Relaxed structures: GaAl4P2As3

In GaAl4P2As3, one Ga atom in 4 was replaced by Si, Ge or Cd. All runs used one cell of 40 atoms, in which the atoms and the lattice relaxed.

GaAl4P2As3 (R3m), relaxed in r2SCAN+D3(BJ):
{"group": "R3m", "cell": {"a": 3.939, "c": 48.228}, "sites": [["Al", "3a", 0, 0, 0.1993], ["Al", "3a", 0, 0, 0.3999], ["Al", "3a", 0, 0, 0.6007], ["Al", "3a", 0, 0, 0.7978], ["As", "3a", 0, 0, 0.25], ["As", "3a", 0, 0, 0.6514], ["As", "3a", 0, 0, 0.8485], ["Ga", "3a", 0, 0, 0.0023], ["P", "3a", 0, 0, 0.0512], ["P", "3a", 0, 0, 0.449]]}

Si substituting for Ga in GaAl4P2As3 (R3m), 1 in 4, relaxed in r2SCAN:
{"group": "R3m", "cell": {"a": 7.92, "c": 48.143}, "sites": [["Al", "3a", 0, 0, 0.1997], ["Al", "3a", 0, 0, 0.4002], ["Al", "3a", 0, 0, 0.6003], ["Al", "3a", 0, 0, 0.7967], ["Al", "9b", 0.0008, 0.5004, 0.7975], ["Al", "9b", 0.0016, 0.5008, 0.3994], ["Al", "9b", 0.0033, 0.5017, 0.6009], ["Al", "9b", 0.1669, 0.3338, 0.5321], ["As", "3a", 0, 0, 0.2513], ["As", "3a", 0, 0, 0.6512], ["As", "3a", 0, 0, 0.8479], ["As", "9b", 0.0012, 0.5006, 0.8486], ["As", "9b", 0.0046, 0.5023, 0.6523], ["As", "9b", 0.1667, 0.3335, 0.5832], ["Ga", "9b", 0.1689, 0.3379, 0.3363], ["P", "3a", 0, 0, 0.0496], ["P", "3a", 0, 0, 0.4493], ["P", "9b", 0.0006, 0.5003, 0.0515], ["P", "9b", 0.1676, 0.3352, 0.7819], ["Si", "3a", 0, 0, 0.0023]]}

Si substituting for Ga in GaAl4P2As3 (R3m), 1 in 4, relaxed in PBEsol:
{"group": "R3m", "cell": {"a": 7.91, "c": 48.073}, "sites": [["Al", "3a", 0, 0, 0.2036], ["Al", "3a", 0, 0, 0.3997], ["Al", "3a", 0, 0, 0.5998], ["Al", "3a", 0, 0, 0.8002], ["Al", "9b", 0.0006, 0.5003, 0.8013], ["Al", "9b", 0.1671, 0.3342, 0.5359], ["Al", "9b", 0.1673, 0.3346, 0.9339], ["Al", "9b", 0.1685, 0.337, 0.7324], ["As", "3a", 0, 0, 0.1524], ["As", "3a", 0, 0, 0.3487], ["As", "3a", 0, 0, 0.7486], ["As", "9b", 0.0002, 0.5001, 0.7502], ["As", "9b", 0.1674, 0.3348, 0.4848], ["As", "9b", 0.1688, 0.3376, 0.6809], ["Ga", "9b", 0.0047, 0.5023, 0.9969], ["P", "3a", 0, 0, 0.5506], ["P", "3a", 0, 0, 0.9503], ["P", "9b", 0.002, 0.501, 0.5514], ["P", "9b", 0.167, 0.334, 0.2817], ["Si", "3a", 0, 0, 0.9977]]}

Si substituting for Ga in GaAl4P2As3 (R3m), 1 in 4, relaxed in r2SCAN+D3(BJ):
{"group": "R3m", "cell": {"a": 7.884, "c": 47.926}, "sites": [["Al", "3a", 0, 0, 0.2034], ["Al", "3a", 0, 0, 0.3997], ["Al", "3a", 0, 0, 0.5998], ["Al", "3a", 0, 0, 0.8002], ["Al", "9b", 0.0005, 0.5003, 0.8012], ["Al", "9b", 0.1671, 0.3342, 0.5358], ["Al", "9b", 0.1674, 0.3348, 0.9339], ["Al", "9b", 0.1683, 0.3367, 0.7325], ["As", "3a", 0, 0, 0.1522], ["As", "3a", 0, 0, 0.3488], ["As", "3a", 0, 0, 0.7487], ["As", "9b", 0.0002, 0.5001, 0.7501], ["As", "9b", 0.1673, 0.3346, 0.4847], ["As", "9b", 0.1689, 0.3378, 0.681], ["Ga", "9b", 0.0044, 0.5022, 0.997], ["P", "3a", 0, 0, 0.5507], ["P", "3a", 0, 0, 0.9504], ["P", "9b", 0.0019, 0.501, 0.5514], ["P", "9b", 0.167, 0.334, 0.2818], ["Si", "3a", 0, 0, 0.9978]]}

Ge substituting for Ga in GaAl4P2As3 (R3m), 1 in 4, relaxed in r2SCAN:
{"group": "R3m", "cell": {"a": 7.926, "c": 48.319}, "sites": [["Al", "3a", 0, 0, 0.2026], ["Al", "3a", 0, 0, 0.3995], ["Al", "3a", 0, 0, 0.5998], ["Al", "3a", 0, 0, 0.801], ["Al", "9b", 0.0002, 0.5001, 0.8011], ["Al", "9b", 0.0003, 0.5002, 0.2025], ["Al", "9b", 0.1669, 0.3338, 0.7329], ["Al", "9b", 0.1671, 0.3341, 0.9335], ["As", "3a", 0, 0, 0.1517], ["As", "3a", 0, 0, 0.3487], ["As", "3a", 0, 0, 0.7499], ["As", "9b", 0.0058, 0.5029, 0.3484], ["As", "9b", 0.1667, 0.3333, 0.0834], ["As", "9b", 0.1667, 0.3334, 0.4849], ["Ga", "9b", 0.0042, 0.5021, 0.9969], ["Ge", "3a", 0, 0, 0.9981], ["P", "3a", 0, 0, 0.5509], ["P", "3a", 0, 0, 0.9489], ["P", "9b", 0.0007, 0.5003, 0.5511], ["P", "9b", 0.1668, 0.3335, 0.2817]]}

Ge substituting for Ga in GaAl4P2As3 (R3m), 1 in 4, relaxed in PBEsol:
{"group": "R3m", "cell": {"a": 7.917, "c": 48.222}, "sites": [["Al", "3a", 0, 0, 0.1991], ["Al", "3a", 0, 0, 0.4002], ["Al", "3a", 0, 0, 0.6004], ["Al", "3a", 0, 0, 0.7971], ["Al", "9b", 0.0011, 0.5006, 0.6005], ["Al", "9b", 0.0013, 0.5006, 0.3999], ["Al", "9b", 0.1667, 0.3334, 0.1307], ["Al", "9b", 0.1668, 0.3336, 0.5321], ["As", "3a", 0, 0, 0.2503], ["As", "3a", 0, 0, 0.6513], ["As", "3a", 0, 0, 0.848], ["As", "9b", 0, 0.5, 0.2499], ["As", "9b", 0.0003, 0.5001, 0.8483], ["As", "9b", 0.1695, 0.3389, 0.9851], ["Ga", "9b", 0.1691, 0.3382, 0.3366], ["Ge", "3a", 0, 0, 0.002], ["P", "3a", 0, 0, 0.0511], ["P", "3a", 0, 0, 0.4492], ["P", "9b", 0.0003, 0.5002, 0.0518], ["P", "9b", 0.1672, 0.3343, 0.7822]]}

Ge substituting for Ga in GaAl4P2As3 (R3m), 1 in 4, relaxed in r2SCAN+D3(BJ):
{"group": "R3m", "cell": {"a": 7.891, "c": 48.087}, "sites": [["Al", "3a", 0, 0, 0.1991], ["Al", "3a", 0, 0, 0.4002], ["Al", "3a", 0, 0, 0.6005], ["Al", "3a", 0, 0, 0.7974], ["Al", "9b", 0.0006, 0.5003, 0.6005], ["Al", "9b", 0.0007, 0.5003, 0.3998], ["Al", "9b", 0.1668, 0.3336, 0.5322], ["Al", "9b", 0.1668, 0.3337, 0.1308], ["As", "3a", 0, 0, 0.2502], ["As", "3a", 0, 0, 0.6513], ["As", "3a", 0, 0, 0.8483], ["As", "9b", 0.0002, 0.5001, 0.8484], ["As", "9b", 0.1667, 0.3334, 0.5833], ["As", "9b", 0.1695, 0.339, 0.9849], ["Ga", "9b", 0.1689, 0.3377, 0.3365], ["Ge", "3a", 0, 0, 0.0019], ["P", "3a", 0, 0, 0.051], ["P", "3a", 0, 0, 0.4492], ["P", "9b", 0.0002, 0.5001, 0.0516], ["P", "9b", 0.1671, 0.3341, 0.7822]]}

Cd substituting for Ga in GaAl4P2As3 (R3m), 1 in 4, spin-polarized, relaxed in r2SCAN:
{"group": "R3m", "cell": {"a": 7.917, "c": 48.853}, "sites": [["Al", "3a", 0, 0, 0.1978], ["Al", "3a", 0, 0, 0.3998], ["Al", "3a", 0, 0, 0.6008], ["Al", "3a", 0, 0, 0.7991], ["Al", "9b", 0.0006, 0.5003, 0.4009], ["Al", "9b", 0.0012, 0.5006, 0.1993], ["Al", "9b", 0.1671, 0.3341, 0.131], ["Al", "9b", 0.1688, 0.3375, 0.9331], ["As", "3a", 0, 0, 0.2477], ["As", "3a", 0, 0, 0.6513], ["As", "3a", 0, 0, 0.8493], ["As", "9b", 0.0009, 0.5004, 0.2498], ["As", "9b", 0.1676, 0.3352, 0.1814], ["As", "9b", 0.1737, 0.3474, 0.983], ["Cd", "3a", 0, 0, 0.0042], ["Ga", "9b", 0.1667, 0.3334, 0.336], ["P", "3a", 0, 0, 0.0551], ["P", "3a", 0, 0, 0.4485], ["P", "9b", 0.0032, 0.5016, 0.4497], ["P", "9b", 0.167, 0.3339, 0.3845]]}

Cd substituting for Ga in GaAl4P2As3 (R3m), 1 in 4, spin-polarized, relaxed in PBEsol:
{"group": "R3m", "cell": {"a": 7.904, "c": 48.787}, "sites": [["Al", "3a", 0, 0, 0.1976], ["Al", "3a", 0, 0, 0.3997], ["Al", "3a", 0, 0, 0.6009], ["Al", "3a", 0, 0, 0.799], ["Al", "9b", 0.0009, 0.5004, 0.4009], ["Al", "9b", 0.0014, 0.5007, 0.1994], ["Al", "9b", 0.1671, 0.3342, 0.1308], ["Al", "9b", 0.1689, 0.3378, 0.9332], ["As", "3a", 0, 0, 0.2476], ["As", "3a", 0, 0, 0.6514], ["As", "3a", 0, 0, 0.8493], ["As", "9b", 0.0008, 0.5004, 0.2499], ["As", "9b", 0.1677, 0.3355, 0.1812], ["As", "9b", 0.173, 0.346, 0.9832], ["Cd", "3a", 0, 0, 0.0043], ["Ga", "9b", 0.0002, 0.5001, 0.0028], ["P", "3a", 0, 0, 0.055], ["P", "3a", 0, 0, 0.4484], ["P", "9b", 0.0033, 0.5017, 0.4496], ["P", "9b", 0.167, 0.334, 0.3846]]}

Cd substituting for Ga in GaAl4P2As3 (R3m), 1 in 4, spin-polarized, relaxed in r2SCAN+D3(BJ):
{"group": "R3m", "cell": {"a": 7.881, "c": 48.64}, "sites": [["Al", "3a", 0, 0, 0.1977], ["Al", "3a", 0, 0, 0.3997], ["Al", "3a", 0, 0, 0.6008], ["Al", "3a", 0, 0, 0.7991], ["Al", "9b", 0.0008, 0.5004, 0.4009], ["Al", "9b", 0.0013, 0.5006, 0.1994], ["Al", "9b", 0.1671, 0.3342, 0.131], ["Al", "9b", 0.1688, 0.3376, 0.9331], ["As", "3a", 0, 0, 0.2477], ["As", "3a", 0, 0, 0.6513], ["As", "3a", 0, 0, 0.8494], ["As", "9b", 0.0009, 0.5004, 0.2498], ["As", "9b", 0.1677, 0.3353, 0.1813], ["As", "9b", 0.1737, 0.3474, 0.983], ["Cd", "3a", 0, 0, 0.0042], ["Ga", "9b", 0.1667, 0.3334, 0.336], ["P", "3a", 0, 0, 0.0551], ["P", "3a", 0, 0, 0.4485], ["P", "9b", 0.0033, 0.5016, 0.4497], ["P", "9b", 0.167, 0.334, 0.3845]]}
